Relaxed structures: CoNiSi2

Films of CoNiSi2 with (100) faces were cut to different thicknesses. Each has the bulk's composition, and bare surfaces. Indices refer to the conventional cell of the ordered crystal (Pmn21). The in-plane lattice was held at the bulk's, and all atoms relaxed.

The (100) surface of CoNiSi2 (Pmn21), 4.8 Å film, relaxed in PBE (VASP):
12
Lattice="5.2212 0 0 0 5.8012 0 0 0 16.1684" pbc="T T F"
Ni 3.844 1.747 6.555
Si 0.351 3.188 6.629
Si 2.95 5.466 6.587
Co 1.27 1.156 6.665
Si 4.891 0.437 8.084
Si 2.331 2.503 8.084
Co 3.959 4.065 8.084
Ni 1.332 4.687 8.084
Co 1.27 1.156 9.504
Si 0.351 3.188 9.539
Ni 3.844 1.747 9.614
Si 2.95 5.466 9.581

The (100) surface of CoNiSi2 (Pmn21), 6.3 Å film, relaxed in PBE (VASP):
16
Lattice="5.2212 0 0 0 5.8012 0 0 0 17.7526" pbc="T T F"
Ni 3.827 1.749 6.614
Si 2.942 5.473 6.595
Co 1.266 1.148 6.749
Si 0.33 3.158 6.664
Ni 1.323 4.689 8.037
Si 4.862 0.411 8.091
Si 2.304 2.523 8.105
Co 3.949 4.054 8.081
Si 2.917 5.424 9.648
Co 1.273 1.154 9.671
Ni 3.898 1.788 9.715
Si 0.359 3.312 9.661
Co 3.955 4.048 11.004
Si 4.891 0.258 11.089
Ni 1.395 4.649 11.138
Si 2.28 2.572 11.158

The (100) surface of CoNiSi2 (Pmn21), 7.9 Å film, relaxed in PBE (VASP):
20
Lattice="5.2212 0 0 0 5.8012 0 0 0 19.3368" pbc="T T F"
Si 2.958 5.478 6.609
Ni 3.843 1.748 6.667
Si 0.338 3.168 6.657
Co 1.268 1.145 6.763
Si 4.883 0.384 8.106
Si 2.288 2.528 8.117
Co 3.951 4.045 8.067
Ni 1.342 4.683 8.055
Co 1.284 1.129 9.668
Ni 3.9 1.801 9.668
Si 0.348 3.339 9.668
Si 2.959 5.385 9.668
Si 4.883 0.384 11.23
Si 2.288 2.528 11.219
Co 3.951 4.045 11.269
Ni 1.342 4.683 11.282
Co 1.268 1.145 12.574
Ni 3.843 1.748 12.67
Si 0.338 3.168 12.68
Si 2.958 5.478 12.728

The (100) surface of CoNiSi2 (Pmn21), 9.5 Å film, relaxed in PBE (VASP):
24
Lattice="5.2212 0 0 0 5.8012 0 0 0 20.921" pbc="T T F"
Ni 3.833 1.749 6.638
Si 0.337 3.168 6.634
Si 2.949 5.482 6.592
Co 1.253 1.143 6.728
Co 3.944 4.047 8.021
Si 4.878 0.397 8.099
Si 2.285 2.515 8.1
Ni 1.337 4.678 8.057
Co 1.284 1.13 9.644
Ni 3.883 1.794 9.693
Si 0.319 3.333 9.661
Si 2.977 5.371 9.667
Ni 1.338 4.694 11.228
Si 4.902 0.432 11.26
Si 2.245 2.471 11.254
Co 3.937 4.031 11.277
Si 0.343 3.297 12.821
Si 2.937 5.416 12.821
Co 1.277 1.147 12.9
Ni 3.884 1.778 12.864
Co 3.968 4.043 14.193
Si 4.885 0.267 14.287
Si 2.272 2.582 14.329
Ni 1.388 4.649 14.283
